Relaxed structures: HfPdZn4

One point defect at a time was put into HfPdZn4: Pd-on-Zn antisite (8-fold site); Zn vacancy (13-fold site); Pd-on-Zn antisite (13-fold site). The perfect cell has 24 atoms. Its lattice was held, and the atoms relaxed.

HfPdZn4 (P4/mmm), relaxed in r2SCAN+SOC:
{"group": "P4/mmm", "cell": {"a": 3.022, "c": 9.968}, "sites": [["Hf", "1a", 0, 0, 0], ["Pd", "1d", 0.5, 0.5, 0.5], ["Zn", "2g", 0, 0, 0.3459], ["Zn", "2h", 0.5, 0.5, 0.1945]]}

A neutral Pd-on-Zn antisite (8-fold site) in HfPdZn4 (P4/mmm), 24-atom cell, relaxed in r2SCAN:
{"group": "I4mm", "cell": {"a": 6.042, "c": 19.957}, "sites": [["Hf", "2a", 0, 0, 0.0031], ["Hf", "2a", 0, 0, 0.4973], ["Hf", "4b", 0, 0.5, 0.4995], ["Pd", "2a", 0, 0, 0.1569], ["Pd", "8c", 0.2459, 0.2459, 0.2518], ["Zn", "2a", 0, 0, 0.3293], ["Zn", "2a", 0, 0, 0.6807], ["Zn", "2a", 0, 0, 0.8233], ["Zn", "4b", 0, 0.5, 0.1747], ["Zn", "4b", 0, 0.5, 0.3269], ["Zn", "8c", 0.2366, 0.2366, 0.597], ["Zn", "8c", 0.2439, 0.2439, 0.903]]}

A neutral Pd-on-Zn antisite (8-fold site) in HfPdZn4 (P4/mmm), 24-atom cell, relaxed in PBEsol:
{"group": "I4mm", "cell": {"a": 5.992, "c": 19.941}, "sites": [["Hf", "2a", 0, 0, 0.0033], ["Hf", "2a", 0, 0, 0.4969], ["Hf", "4b", 0, 0.5, 0.4996], ["Pd", "2a", 0, 0, 0.1571], ["Pd", "8c", 0.2448, 0.2448, 0.2517], ["Zn", "2a", 0, 0, 0.3304], ["Zn", "2a", 0, 0, 0.6807], ["Zn", "2a", 0, 0, 0.8229], ["Zn", "4b", 0, 0.5, 0.1744], ["Zn", "4b", 0, 0.5, 0.3272], ["Zn", "8c", 0.2364, 0.2364, 0.5964], ["Zn", "8c", 0.2429, 0.2429, 0.9034]]}

A neutral Pd-on-Zn antisite (8-fold site) in HfPdZn4 (P4/mmm), 24-atom cell, relaxed in r2SCAN+SOC:
{"group": "I4mm", "cell": {"a": 6.043, "c": 19.936}, "sites": [["Hf", "2a", 0, 0, 0.0032], ["Hf", "2a", 0, 0, 0.4972], ["Hf", "4b", 0, 0.5, 0.4996], ["Pd", "2a", 0, 0, 0.1568], ["Pd", "8c", 0.2458, 0.2458, 0.2518], ["Zn", "2a", 0, 0, 0.3294], ["Zn", "2a", 0, 0, 0.6807], ["Zn", "2a", 0, 0, 0.8233], ["Zn", "4b", 0, 0.5, 0.1746], ["Zn", "4b", 0, 0.5, 0.327], ["Zn", "8c", 0.2365, 0.2365, 0.5969], ["Zn", "8c", 0.2438, 0.2438, 0.9031]]}

A neutral Zn vacancy (13-fold site) in HfPdZn4 (P4/mmm), 24-atom cell, relaxed in r2SCAN:
{"group": "I4mm", "cell": {"a": 6.042, "c": 19.957}, "sites": [["Hf", "8c", 0.2482, 0.2482, 0.7525], ["Pd", "2a", 0, 0, 0.5107], ["Pd", "2a", 0, 0, 0.9891], ["Pd", "4b", 0, 0.5, 0.497], ["Zn", "2a", 0, 0, 0.1595], ["Zn", "2a", 0, 0, 0.652], ["Zn", "2a", 0, 0, 0.8526], ["Zn", "4b", 0, 0.5, 0.1539], ["Zn", "4b", 0, 0.5, 0.3487], ["Zn", "8c", 0.2273, 0.2273, 0.4196], ["Zn", "8c", 0.2371, 0.2371, 0.0754]]}

A neutral Zn vacancy (13-fold site) in HfPdZn4 (P4/mmm), 24-atom cell, relaxed in PBEsol:
{"group": "I4mm", "cell": {"a": 5.992, "c": 19.941}, "sites": [["Hf", "8c", 0.2484, 0.2484, 0.7527], ["Pd", "2a", 0, 0, 0.5108], ["Pd", "2a", 0, 0, 0.9886], ["Pd", "4b", 0, 0.5, 0.4968], ["Zn", "2a", 0, 0, 0.1598], ["Zn", "2a", 0, 0, 0.652], ["Zn", "2a", 0, 0, 0.8524], ["Zn", "4b", 0, 0.5, 0.1546], ["Zn", "4b", 0, 0.5, 0.3483], ["Zn", "8c", 0.2268, 0.2268, 0.4192], ["Zn", "8c", 0.2366, 0.2366, 0.0755]]}

A neutral Zn vacancy (13-fold site) in HfPdZn4 (P4/mmm), 24-atom cell, relaxed in r2SCAN+SOC:
{"group": "I4mm", "cell": {"a": 6.043, "c": 19.936}, "sites": [["Hf", "8c", 0.2483, 0.2483, 0.7526], ["Pd", "2a", 0, 0, 0.5108], ["Pd", "2a", 0, 0, 0.989], ["Pd", "4b", 0, 0.5, 0.4969], ["Zn", "2a", 0, 0, 0.1596], ["Zn", "2a", 0, 0, 0.6521], ["Zn", "2a", 0, 0, 0.8526], ["Zn", "4b", 0, 0.5, 0.154], ["Zn", "4b", 0, 0.5, 0.3486], ["Zn", "8c", 0.2271, 0.2271, 0.4195], ["Zn", "8c", 0.237, 0.237, 0.0754]]}

A neutral Pd-on-Zn antisite (13-fold site) in HfPdZn4 (P4/mmm), 24-atom cell, relaxed in r2SCAN:
{"group": "I4mm", "cell": {"a": 6.042, "c": 19.957}, "sites": [["Hf", "8c", 0.2499, 0.2499, 0.7493], ["Pd", "2a", 0, 0, 0], ["Pd", "2a", 0, 0, 0.3475], ["Pd", "2a", 0, 0, 0.502], ["Pd", "4b", 0, 0.5, 0.4998], ["Zn", "2a", 0, 0, 0.1527], ["Zn", "2a", 0, 0, 0.6523], ["Zn", "2a", 0, 0, 0.8464], ["Zn", "4b", 0, 0.5, 0.1527], ["Zn", "4b", 0, 0.5, 0.3472], ["Zn", "8c", 0.2488, 0.2488, 0.0768], ["Zn", "8c", 0.25, 0.25, 0.4238]]}

A neutral Pd-on-Zn antisite (13-fold site) in HfPdZn4 (P4/mmm), 24-atom cell, relaxed in PBEsol:
{"group": "I4mm", "cell": {"a": 5.992, "c": 19.941}, "sites": [["Hf", "8c", 0.25, 0.25, 0.2493], ["Pd", "2a", 0, 0, 0.3472], ["Pd", "2a", 0, 0, 0.5019], ["Pd", "2a", 0, 0, 0.9998], ["Pd", "4b", 0, 0.5, 0.4999], ["Zn", "2a", 0, 0, 0.1532], ["Zn", "2a", 0, 0, 0.6526], ["Zn", "2a", 0, 0, 0.846], ["Zn", "4b", 0, 0.5, 0.1531], ["Zn", "4b", 0, 0.5, 0.3467], ["Zn", "8c", 0.2486, 0.2486, 0.0771], ["Zn", "8c", 0.2499, 0.2499, 0.4236]]}

A neutral Pd-on-Zn antisite (13-fold site) in HfPdZn4 (P4/mmm), 24-atom cell, relaxed in r2SCAN+SOC:
{"group": "I4mm", "cell": {"a": 6.043, "c": 19.936}, "sites": [["Hf", "8c", 0.2499, 0.2499, 0.7494], ["Pd", "2a", 0, 0, 0], ["Pd", "2a", 0, 0, 0.3473], ["Pd", "2a", 0, 0, 0.5019], ["Pd", "4b", 0, 0.5, 0.4997], ["Zn", "2a", 0, 0, 0.1528], ["Zn", "2a", 0, 0, 0.6524], ["Zn", "2a", 0, 0, 0.8463], ["Zn", "4b", 0, 0.5, 0.1528], ["Zn", "4b", 0, 0.5, 0.3472], ["Zn", "8c", 0.2489, 0.2489, 0.0769], ["Zn", "8c", 0.25, 0.25, 0.9237]]}
